Relaxed structures: CrCS

A uniaxial stress strained CrCS along [001]. Positive strain is tensile. Indices refer to the conventional cell of the ordered crystal (Pmn21). The atoms and the rest of the lattice relaxed, so that the only stress is the imposed one.

CrCS (Pmn21), -0.5% uniaxial strain along [001], relaxed in PBEsol (VASP):
{"group": "Pmn2_1", "cell": {"a": 2.891, "b": 5.237, "c": 4.251}, "sites": [["C", "2a", 0, 0.3204, 0.1751], ["Cr", "2a", 0, 0.6644, 0.988], ["S", "2a", 0, 0.1422, 0.837]]}

CrCS (Pmn21), -1% uniaxial strain along [001], relaxed in PBEsol (VASP):
{"group": "Pmn2_1", "cell": {"a": 2.894, "b": 5.252, "c": 4.23}, "sites": [["C", "2a", 0, 0.3207, 0.1748], ["Cr", "2a", 0, 0.664, 0.9887], ["S", "2a", 0, 0.1417, 0.8365]]}

CrCS (Pmn21), -1.5% uniaxial strain along [001], relaxed in PBEsol (VASP):
{"group": "Pmn2_1", "cell": {"a": 2.897, "b": 5.269, "c": 4.208}, "sites": [["C", "2a", 0, 0.3211, 0.1745], ["Cr", "2a", 0, 0.6636, 0.9895], ["S", "2a", 0, 0.1413, 0.836]]}

CrCS (Pmn21), -1.5% uniaxial strain along [001], other dimensions held, relaxed in PBEsol (VASP):
{"group": "Pmn2_1", "cell": {"a": 2.889, "b": 5.222, "c": 4.208}, "sites": [["C", "2a", 0, 0.3202, 0.1746], ["Cr", "2a", 0, 0.6653, 0.989], ["S", "2a", 0, 0.1393, 0.8364]]}
